Relaxed structures: TiCu4Al3

In TiCu4Al3, every Cu atom was replaced by Co, Mo or Ir. Each began in the structure of TiCu4Al3, and the atoms and the lattice relaxed within its symmetry.

TiCu4Al3 (I4/mmm), relaxed in PBEsol:
{"group": "I4/mmm", "cell": {"a": 4.022, "c": 13.0}, "sites": [["Al", "2b", 0, 0, 0.5], ["Al", "4e", 0, 0, 0.2453], ["Cu", "8g", 0, 0.5, 0.1298], ["Ti", "2a", 0, 0, 0]]}

TiCu4Al3 (I4/mmm), relaxed in r2SCAN:
{"group": "I4/mmm", "cell": {"a": 4.056, "c": 12.864}, "sites": [["Al", "2b", 0, 0, 0.5], ["Al", "4e", 0, 0, 0.2458], ["Cu", "8g", 0, 0.5, 0.1301], ["Ti", "2a", 0, 0, 0]]}

TiMo4Al3 (I4/mmm), unstable to distortion according to a learned potential, relaxed in r2SCAN:
{"group": "I4/mmm", "cell": {"a": 3.818, "c": 16.895}, "sites": [["Al", "2b", 0, 0, 0.5], ["Al", "4e", 0, 0, 0.2487], ["Mo", "8g", 0, 0.5, 0.1278], ["Ti", "2a", 0, 0, 0]]}

TiMo4Al3 (I4/mmm), unstable to distortion according to a learned potential, relaxed in HSE06:
{"group": "I4/mmm", "cell": {"a": 3.803, "c": 16.865}, "sites": [["Al", "2b", 0, 0, 0.5], ["Al", "4e", 0, 0, 0.2485], ["Mo", "8g", 0, 0.5, 0.1275], ["Ti", "2a", 0, 0, 0]]}

TiIr4Al3 (I4/mmm), relaxed in r2SCAN:
{"group": "I4/mmm", "cell": {"a": 4.139, "c": 12.946}, "sites": [["Al", "2b", 0, 0, 0.5], ["Al", "4e", 0, 0, 0.2509], ["Ir", "8g", 0, 0.5, 0.1274], ["Ti", "2a", 0, 0, 0]]}

TiIr4Al3 (I4/mmm), relaxed in HSE06 (doubtful: it relaxed to a cell whose proportions differ from the given one's by over 8%):
{"group": "I4/mmm", "cell": {"a": 4.304, "c": 11.854}, "sites": [["Al", "2b", 0, 0, 0.5], ["Al", "4e", 0, 0, 0.2513], ["Ir", "8g", 0, 0.5, 0.1257], ["Ti", "2a", 0, 0, 0]]}

TiMo4Al3 (I4/mmm), held on the lattice of TiCu4Al3, relaxed in PBEsol:
{"group": "I4/mmm", "cell": {"a": 4.022, "c": 12.999}, "sites": [["Al", "2b", 0, 0, 0.5], ["Al", "4e", 0, 0, 0.248], ["Mo", "8g", 0, 0.5, 0.1256], ["Ti", "2a", 0, 0, 0]]}

TiMo4Al3 (I4/mmm), held on the lattice of TiCu4Al3, relaxed in r2SCAN:
{"group": "I4/mmm", "cell": {"a": 4.056, "c": 12.864}, "sites": [["Al", "2b", 0, 0, 0.5], ["Al", "4e", 0, 0, 0.2475], ["Mo", "8g", 0, 0.5, 0.1258], ["Ti", "2a", 0, 0, 0]]}

TiMo4Al3 (I4/mmm), held on the lattice of TiCu4Al3, relaxed in HSE06 (doubtful: it relaxed to a cell whose proportions differ from the given one's by over 8%):
{"group": "I4/mmm", "cell": {"a": 4.216, "c": 12.124}, "sites": [["Al", "2b", 0, 0, 0.5], ["Al", "4e", 0, 0, 0.2482], ["Mo", "8g", 0, 0.5, 0.1281], ["Ti", "2a", 0, 0, 0]]}
